Relaxed structures: ScIn2AlN4

In ScIn2AlN4, every Sc atom was replaced by Ga or Y. Each began in the structure of ScIn2AlN4, and the atoms and the lattice relaxed within its symmetry.

ScIn2AlN4 (I4/mmm), unstable to distortion according to a learned potential, relaxed in PBEsol (Quantum ESPRESSO):
{"group": "I4/mmm", "cell": {"a": 4.508, "c": 8.876}, "sites": [["Al", "2a", 0, 0, 0], ["In", "4d", 0, 0.5, 0.25], ["N", "4c", 0, 0.5, 0], ["N", "4e", 0, 0, 0.2312], ["Sc", "2b", 0, 0, 0.5]]}

GaIn2AlN4 (I4/mmm), unstable to distortion according to a learned potential, relaxed in r2SCAN (VASP):
{"group": "I4/mmm", "cell": {"a": 4.436, "c": 8.938}, "sites": [["Al", "2a", 0, 0, 0], ["Ga", "2b", 0, 0, 0.5], ["In", "4d", 0, 0.5, 0.25], ["N", "4c", 0, 0.5, 0], ["N", "4e", 0, 0, 0.2359]]}

GaIn2AlN4 (I4/mmm), unstable to distortion according to a learned potential, relaxed in PBEsol (Quantum ESPRESSO):
{"group": "I4/mmm", "cell": {"a": 4.426, "c": 8.916}, "sites": [["Al", "2a", 0, 0, 0], ["Ga", "2b", 0, 0, 0.5], ["In", "4d", 0, 0.5, 0.25], ["N", "4c", 0, 0.5, 0], ["N", "4e", 0, 0, 0.2366]]}

YIn2AlN4 (I4/mmm), unstable to distortion according to a learned potential, relaxed in r2SCAN (VASP):
{"group": "I4/mmm", "cell": {"a": 4.694, "c": 8.894}, "sites": [["Al", "2a", 0, 0, 0], ["In", "4d", 0, 0.5, 0.25], ["N", "4c", 0, 0.5, 0], ["N", "4e", 0, 0, 0.2229], ["Y", "2b", 0, 0, 0.5]]}

YIn2AlN4 (I4/mmm), held on the lattice of ScIn2AlN4, relaxed in r2SCAN (VASP):
{"group": "I4/mmm", "cell": {"a": 4.531, "c": 8.903}, "sites": [["Al", "2a", 0, 0, 0], ["In", "4d", 0, 0.5, 0.25], ["N", "4c", 0, 0.5, 0], ["N", "4e", 0, 0, 0.2228], ["Y", "2b", 0, 0, 0.5]]}

YIn2AlN4 (I4/mmm), held on the lattice of ScIn2AlN4, relaxed in PBEsol (Quantum ESPRESSO):
{"group": "I4/mmm", "cell": {"a": 4.508, "c": 8.876}, "sites": [["Al", "2a", 0, 0, 0], ["In", "4d", 0, 0.5, 0.25], ["N", "4c", 0, 0.5, 0], ["N", "4e", 0, 0, 0.2239], ["Y", "2b", 0, 0, 0.5]]}
